Computed properties of Na4Zn2TiSnS2Se6 (Cm)

This crystal was modelled from Ag2HgSnSSe3 (Cm) by replacing Ag by Na, then replacing Hg by Zn, then replacing 50% of the Sn by Ti in an ordered pattern.

HSE06: hybrid DFT (VASP), gave the structure
r2SCAN: meta-GGA DFT (VASP), relaxed for itself

Computing times, on virtual CPUs of a shared Intel Xeon server
Method | k-points | One run
HSE06 (VASP) | 2×2×2 | not given
r2SCAN (VASP) | 4×4×4 | not given
SCAN (GPAW) | 4×4×4 | 13 min on 8 CPUs
r2SCAN0 (VASP) | 2×2×2 | not given
One run is the wall time to compute the 16-atom cell from scratch, at fixed geometry with those k-points, plus any analysis of its bands, orbitals and charges, which differs between methods. Semilocal runs correct the energies, forces and stresses of HSE06 (VASP) for a coarse k-mesh, and a single run's time leaves them out.

The formation energy's elemental references include the S8 molecule. The HSE06 k-mesh is coarse, which can put its gap about 0.05 eV off.

Method | Band gap (eV) | Formation energy (eV/atom) | Volume per atom (Å³)
HSE06 | 1.63 | −0.979 | 25.02
r2SCAN | 1.05 | −1.033 | 24.71

In HSE06 the gap is direct in this ordered cell; the valence edge is mainly Se p; the conduction edge is mainly Sn s and Se p. r2SCAN0 typically makes a semiconductor's gap 0.7 eV too wide. The hybrid r2SCAN0 in the program VASP disagrees on the band gap, giving 2.54 eV. PBEsol in the program GPAW disagrees on the band gap, giving 0.56 eV.

At 0 K, the machine-learned potential MACE-MPA-0+D3(BJ) finds no imaginary vibration at the zone centre.

data_Na4Zn2TiSnS2Se6
_symmetry_space_group_name_H-M 'Cm'
_symmetry_Int_Tables_number 8
_cell_length_a 13.705
_cell_length_b 7.991
_cell_length_c 7.591
_cell_angle_alpha 90
_cell_angle_beta 105.62
_cell_angle_gamma 90
loop_
_atom_site_label
_atom_site_fract_x
_atom_site_fract_y
_atom_site_fract_z
S1 0.867 0 0.075
S2 0.3761 0 0.5877
Se1 0.8744 0 0.5923
Se2 0.3859 0 0.1012
Se3 0.1439 0.2534 0.2279
Se4 0.1598 0.2552 0.7371
Na1 0.4833 0.2502 0.4095
Na2 0.4809 0.2577 0.8898
Ti1 0.7609 0 0.7892
Sn1 0.2559 0 0.2868
Zn1 0.7552 0 0.2705
Zn2 0.2669 0 0.7843